Relaxed structures: AlN

Films of AlN were cut with (10-10) or (11-20) faces. Each has the bulk's composition, and bare surfaces. The in-plane lattice was held at the bulk's, and all atoms relaxed.

The (11-20) surface of AlN (P63mc), 9.3 Å film, relaxed in PBEsol (GPAW):
24
Lattice="4.9958 0 0 0 5.4054 0 0 0 20.7862" pbc="T T F"
N 3.145 0.91 6.492
N 0.647 4.496 6.492
Al 4.924 0.738 6.68
Al 2.426 4.668 6.68
N 0.626 1.801 8.045
Al 2.532 1.813 8.001
Al 0.034 3.593 8.001
N 3.124 3.604 8.045
Al 0.026 0.895 9.627
N 3.111 0.911 9.605
N 0.613 4.494 9.605
Al 2.524 4.51 9.627
N 0.613 1.792 11.181
Al 2.524 1.808 11.159
Al 0.026 3.598 11.159
N 3.111 3.614 11.181
N 3.124 0.901 12.741
N 0.626 4.504 12.741
Al 0.034 0.89 12.785
Al 2.532 4.516 12.785
Al 2.426 1.965 14.106
Al 4.924 3.44 14.106
N 0.647 1.793 14.294
N 3.145 3.612 14.294
